Relaxed structures: TaCo6Al5

One point defect at a time was put into TaCo6Al5: Al vacancy (site 3 of 3); Co vacancy (8-fold site). The perfect cell has 36 atoms. Its lattice was held, and the atoms relaxed.

TaCo6Al5 (Cmmm), spin-polarized, relaxed in PBEsol:
{"group": "Cmmm", "cell": {"a": 4.066, "b": 12.18, "c": 5.717}, "sites": [["Al", "2d", 0, 0, 0.5], ["Al", "4i", 0, 0.3307, 0], ["Al", "4j", 0, 0.3338, 0.5], ["Co", "4l", 0, 0.5, 0.2534], ["Co", "8n", 0, 0.1671, 0.2531], ["Ta", "2a", 0, 0, 0]]}

A neutral Al vacancy (site 3 of 3) in TaCo6Al5 (Cmmm), 36-atom cell, spin-polarized, relaxed in PBEsol:
35
Lattice="4.0663 0 -5.7172 -2.0331 -6.0899 -5.7172 -2.0331 6.0899 -5.7172" pbc="T T T"
Al 0.025 -0.03 -14.296
Co -0.004 -2.042 -12.886
Co -2.028 0.002 -12.896
Co -0.004 2.029 -12.884
Al 0 -4.023 -11.434
Al -2.027 -2.057 -11.404
Ta 0 -0.02 -11.434
Al 0 4.031 -11.434
Co 2.029 -4.053 -9.982
Co 0.004 -2.042 -9.983
Co -2.033 0.004 -9.986
Co 2.028 0.002 -9.973
Co 0.004 2.029 -9.985
Co 2.033 4.05 -9.996
Al -0.019 -4.046 -8.573
Al 2.029 -2.024 -8.573
Al -0.025 -0.03 -8.573
Al -2.033 2.019 -8.576
Al 2.052 2.044 -8.578
Al 0.004 4.066 -8.579
Co -2.033 -4.041 -7.172
Co 0 -2.04 -7.156
Co -2.033 0.004 -7.166
Co 2.029 0.007 -7.167
Co 0.004 2.037 -7.17
Co -2.029 4.054 -7.167
Ta -2.024 -6.083 -5.719
Al 0.001 -4.035 -5.714
Al -2.039 -2.057 -5.748
Ta -0.009 0.007 -5.716
Al -2.034 2.055 -5.721
Co -0.004 -2.036 -4.268
Co 2.037 0.007 -4.268
Co -0.001 2.049 -4.263
Al 0 0.007 -2.859

A neutral Co vacancy (8-fold site) in TaCo6Al5 (Cmmm), 36-atom cell, spin-polarized, relaxed in PBEsol:
35
Lattice="4.0663 0 -5.7172 -2.0331 -6.0899 -5.7172 -2.0331 6.0899 -5.7172" pbc="T T T"
Ta -0.001 0.001 -17.146
Al -0.003 -0.006 -14.289
Co 0.002 -2.061 -12.88
Co -2.041 0.01 -12.891
Co -0.014 2.036 -12.887
Al -0.04 -4.025 -11.389
Ta -0.002 -0.007 -11.443
Al -0.005 4.036 -11.447
Co 2.014 -4.054 -9.959
Co 0.036 -2.001 -9.975
Co -2.032 -0.029 -9.981
Co 2.032 -0.022 -9.999
Co 0.019 2.039 -10.01
Co 1.994 4.084 -9.987
Al -0.076 -4.061 -8.608
Al -2.036 -2.097 -8.617
Al 2.039 -2.018 -8.563
Al 0.005 0.002 -8.581
Al -2.031 2.019 -8.581
Al 2.112 2.024 -8.636
Al -0.001 4.066 -8.574
Co -0.013 -2.017 -7.154
Co -2.03 -0.012 -7.175
Co 2.039 0.026 -7.175
Co 0.021 2.021 -7.209
Co -2.022 4.053 -7.164
Co -2.04 -4.041 -7.082
Al 0 -4.028 -5.704
Al -2.029 -2.053 -5.705
Ta 0.002 0.04 -5.702
Al -1.999 2.062 -5.707
Al 0 3.966 -5.679
Co 0.004 -2.025 -4.263
Co 2.032 -0.024 -4.274
Al -0.001 0.061 -2.882
